Crystal record: Fe8Au (Immm)

Fe8Au was modelled from Fe8Ir (I4/mmm) by replacing Ir by Au.

Method
PBEsol: plane-wave DFT (VASP), gave the structure
HSE06: hybrid DFT (our DFT code), at the PBEsol geometry
MS-PBEl: meta-GGA DFT (VASP), at the PBEsol geometry
r2SCAN: meta-GGA DFT (Quantum ESPRESSO), at the PBEsol geometry

Computing times, on virtual CPUs of a shared Intel Xeon server
Method | k-points | One run
PBEsol (VASP) | 11×5×5 | not given
MS-PBEl (VASP) | 11×5×5 | not given
r2SCAN (Quantum ESPRESSO) | 11×5×5 | not given
HSE06 (our DFT code) | 10×5×5 | 2.2 min on 12 CPUs
HSE03 (our DFT code) | 10×5×5 | 2.2 min on 12 CPUs
One run is the wall time to compute the 9-atom cell from scratch, at fixed geometry with those k-points, plus any analysis of its bands, orbitals and charges, which differs between methods.

The relaxed crystal lies within 0.1 Å of the higher symmetry I4/mmm. In a test of crystals so near a higher symmetry, about one in twenty had stopped over 1 meV per atom short of its minimum. HSE06 tends to make a metal's bands too wide and its moments too large, so a GGA is often nearer to measurement. MS-PBEl is a meta-GGA “made simple”, meant for molecules on metals. The density of states is a broadened average over interpolated bands, and can be 20% or more from the value at the Fermi level itself. The spins were started parallel.

Structure
{"space_group": "Immm (No. 71)", "abc_angstrom": [2.952, 8.515, 8.53], "angles": [90, 90, 90], "sites": [["Fe", "8l", 0, 0.3245, 0.3245], ["Fe", "4i", 0, 0, 0.3365], ["Fe", "4g", 0, 0.3364, 0], ["Au", "2a", 0, 0, 0]]}

Properties
Method | Formation energy (eV/atom) | Spin moment per atom (μB) | Volume per atom (Å³) | Density of states within 0.4 eV of E_F (states/eV per atom)
PBEsol | 0.094 | 2.24 | 11.91 | 0.91
HSE06 | n/a | 2.59 | n/a | 0.40
MS-PBEl | n/a | 2.32 | n/a | 0.72
r2SCAN | n/a | 2.51 | n/a | 0.55

It has no band gap in PBEsol, and the states at the Fermi level are mainly Fe d. It has none in HSE06 or HSE03 either.

Stability
At 0 K, PBEsol in our DFT code finds no imaginary vibration at the zone centre. In PBEsol it is unstable against its elements.